Relaxed structures: TaMoC2

Films of TaMoC2 with (100) faces were cut to different thicknesses. Each has the bulk's composition, and bare surfaces. Indices refer to the conventional cell of the ordered crystal (Imm2). On the hexagonal axes of the simpler crystal in which Mo and Ta aren't told apart, (100) is of the type {11-20}. The in-plane lattice was held at the bulk's, and all atoms relaxed.

TaMoC2 (Imm2), relaxed in PBEsol (VASP):
{"group": "Imm2", "cell": {"a": 2.944, "b": 5.692, "c": 5.131}, "sites": [["C", "4d", 0, 0.2421, 0.6661], ["Mo", "2b", 0, 0.5, 0.0028], ["Ta", "2a", 0, 0, 0.9984]]}

The (100) surface of TaMoC2 (Imm2), 4.4 Å film, relaxed in PBEsol (VASP):
12
Lattice="5.692 0 0 0 5.1309 0 0 0 15.9421" pbc="T T F"
Ta 2.846 2.607 6.575
Mo 0 2.766 6.623
C 1.44 4.154 6.675
C 4.252 4.154 6.675
Ta 0 0.022 7.971
C 1.409 1.72 7.971
C 4.282 1.72 7.971
Mo 2.846 5.089 7.971
Mo 0 2.766 9.319
C 1.44 4.154 9.267
C 4.252 4.154 9.267
Ta 2.846 2.607 9.367

The (100) surface of TaMoC2 (Imm2), 5.9 Å film, relaxed in PBEsol (VASP):
16
Lattice="5.692 0 0 0 5.1309 0 0 0 17.4132" pbc="T T F"
Ta 2.846 2.625 6.555
Mo 0 2.757 6.659
C 1.445 4.136 6.712
C 4.247 4.136 6.712
C 1.414 1.724 7.934
C 4.278 1.724 7.934
Mo 2.846 5.109 7.949
Ta 0 0.025 7.977
Ta 2.846 2.59 9.436
Mo 0 2.543 9.464
C 1.432 4.289 9.479
C 4.26 4.289 9.479
C 1.401 1.57 10.701
C 4.291 1.57 10.701
Mo 2.846 0.191 10.754
Ta 0 0.059 10.858

The (100) surface of TaMoC2 (Imm2), 7.4 Å film, relaxed in PBEsol (VASP):
20
Lattice="5.692 0 0 0 5.1309 0 0 0 18.8843" pbc="T T F"
Ta 2.846 2.613 6.552
Mo 0 2.763 6.634
C 1.45 4.129 6.718
C 4.242 4.129 6.718
C 1.406 1.724 7.936
C 4.286 1.724 7.936
Ta 0 0.022 7.971
Mo 2.846 5.102 7.964
Mo 0 2.562 9.442
Ta 2.846 2.577 9.442
C 1.447 4.301 9.442
C 4.245 4.301 9.442
Ta 0 0.022 10.913
C 1.406 1.724 10.948
C 4.286 1.724 10.948
Mo 2.846 5.102 10.92
C 1.45 4.129 12.166
C 4.242 4.129 12.166
Ta 2.846 2.613 12.333
Mo 0 2.763 12.251

The (100) surface of TaMoC2 (Imm2), 8.8 Å film, relaxed in PBEsol (VASP):
24
Lattice="5.692 0 0 0 5.1309 0 0 0 20.3553" pbc="T T F"
Ta 2.846 2.636 6.543
Mo 0 2.761 6.637
C 1.448 4.136 6.731
C 4.243 4.136 6.731
C 1.409 1.72 7.913
C 4.283 1.72 7.913
Ta 0 0.022 7.969
Mo 2.846 5.102 7.965
Ta 2.846 2.568 9.439
C 1.454 4.282 9.447
C 4.238 4.282 9.447
Mo 0 2.551 9.458
Ta 0 0.003 10.916
C 1.392 1.717 10.908
C 4.3 1.717 10.908
Mo 2.846 5.116 10.897
Mo 0 2.537 12.391
Ta 2.846 2.587 12.386
C 1.437 4.285 12.442
C 4.255 4.285 12.442
C 1.398 1.571 13.625
C 4.294 1.571 13.625
Mo 2.846 0.195 13.718
Ta 0 0.071 13.812
